Relaxed structures: TiNbAlC

The amount of Hf in TiNbAlC was varied, by putting it in place of one Ti atom in cells of 32 and 16 atoms. In each cell the atoms and the lattice relaxed.

TiNbAlC (P-3m1), relaxed in rev-vdW-DF2 (CP2K):
{"group": "P-3m1", "cell": {"a": 3.084, "c": 13.827}, "sites": [["Al", "2d", "1/3", "2/3", 0.7546], ["C", "1a", 0, 0, 0], ["C", "1b", 0, 0, 0.5], ["Nb", "2d", "1/3", "2/3", 0.4096], ["Ti", "2d", "1/3", "2/3", 0.0824]]}

Hf substituting for Ti in TiNbAlC (P-3m1), 12.5% Hf, relaxed in r2SCAN (VASP):
{"group": "P3m1", "cell": {"a": 6.184, "c": 13.9}, "sites": [["Al", "1a", 0, 0, 0.2466], ["Al", "1b", "1/3", "2/3", 0.7539], ["Al", "3d", 0.345, 0.1725, 0.7507], ["Al", "3d", 0.5005, 0.0009, 0.247], ["C", "1c", "2/3", "1/3", 0.0013], ["C", "1c", "2/3", "1/3", 0.4991], ["C", "3d", 0.1663, 0.3327, 0.4994], ["C", "3d", 0.1688, 0.3376, 0.0027], ["Hf", "1a", 0, 0, 0.9115], ["Nb", "1a", 0, 0, 0.5909], ["Nb", "1b", "1/3", "2/3", 0.409], ["Nb", "3d", 0.0005, 0.5002, 0.5889], ["Nb", "3d", 0.333, 0.1665, 0.4093], ["Ti", "1b", "1/3", "2/3", 0.0848], ["Ti", "3d", 0.3344, 0.1672, 0.084], ["Ti", "3d", 0.5, 0.0001, 0.9189]]}

Hf substituting for Ti in TiNbAlC (P-3m1), 12.5% Hf, relaxed in PBEsol (Quantum ESPRESSO):
{"group": "P3m1", "cell": {"a": 6.15, "c": 13.809}, "sites": [["Al", "1a", 0, 0, 0.2462], ["Al", "1b", "1/3", "2/3", 0.7544], ["Al", "3d", 0.345, 0.1725, 0.7509], ["Al", "3d", 0.5005, 0.001, 0.2466], ["C", "1c", "2/3", "1/3", 0.0013], ["C", "1c", "2/3", "1/3", 0.4991], ["C", "3d", 0.1663, 0.3327, 0.4993], ["C", "3d", 0.1691, 0.3381, 0.003], ["Hf", "1a", 0, 0, 0.9116], ["Nb", "1a", 0, 0, 0.5902], ["Nb", "1b", "1/3", "2/3", 0.4094], ["Nb", "3d", 0.0005, 0.5002, 0.5884], ["Nb", "3d", 0.333, 0.1665, 0.4097], ["Ti", "1b", "1/3", "2/3", 0.0847], ["Ti", "3d", 0.0001, 0.5, 0.9195], ["Ti", "3d", 0.3345, 0.1672, 0.0837]]}

Hf substituting for Ti in TiNbAlC (P-3m1), 25% Hf, relaxed in r2SCAN (VASP):
16
Lattice="3.1042 0 0 -1.5521 2.6883 0 0 0 27.8648" pbc="T T T"
Ti 0 1.792 1.124
Al 1.552 0.896 3.379
Nb 0 1.792 5.632
C 0 0 6.88
Nb 1.552 0.896 8.129
Al 0 1.792 10.372
Hf 1.552 0.896 12.757
C 0 0 14.078
Ti 0 1.792 15.19
Al 1.552 0.896 17.451
Nb 0 1.792 19.703
C 0 0 20.951
Nb 1.552 0.896 22.198
Al 0 1.792 24.452
Ti 1.552 0.896 26.707
C 0 0 27.848

Hf substituting for Ti in TiNbAlC (P-3m1), 25% Hf, relaxed in PBEsol (Quantum ESPRESSO):
16
Lattice="3.0882 0 0 -1.5441 2.6744 0 0 0 27.6778" pbc="T T T"
Ti 0 1.783 1.107
Al 1.544 0.891 3.348
Nb 0 1.783 5.593
C 0 0 6.826
Nb 1.544 0.891 8.059
Al 0 1.783 10.296
Hf 1.544 0.891 12.679
C 0 0 13.996
Ti 0 1.783 15.094
Al 1.544 0.891 17.338
Nb 0 1.783 19.581
C 0 0 20.814
Nb 1.544 0.891 22.046
Al 0 1.783 24.292
Ti 1.544 0.891 26.533
C 0 0 27.659

Hf substituting for Ti in TiNbAlC (P-3m1), 25% Hf, relaxed in rev-vdW-DF2 (CP2K):
16
Lattice="3.109 0 0 -1.5545 2.6925 0 0 0 27.7939" pbc="T T T"
Ti 0 1.795 1.117
Al 1.555 0.897 3.362
Nb 0 1.795 5.616
C 0 0 6.859
Nb 1.555 0.897 8.102
Al 0 1.795 10.343
Hf 1.555 0.897 12.736
C 0 0 14.044
Ti 0 1.795 15.156
Al 1.555 0.897 17.401
Nb 0 1.795 19.655
C 0 0 20.898
Nb 1.555 0.897 22.141
Al 0 1.795 24.397
Ti 1.555 0.897 26.643
C 0 0 27.777
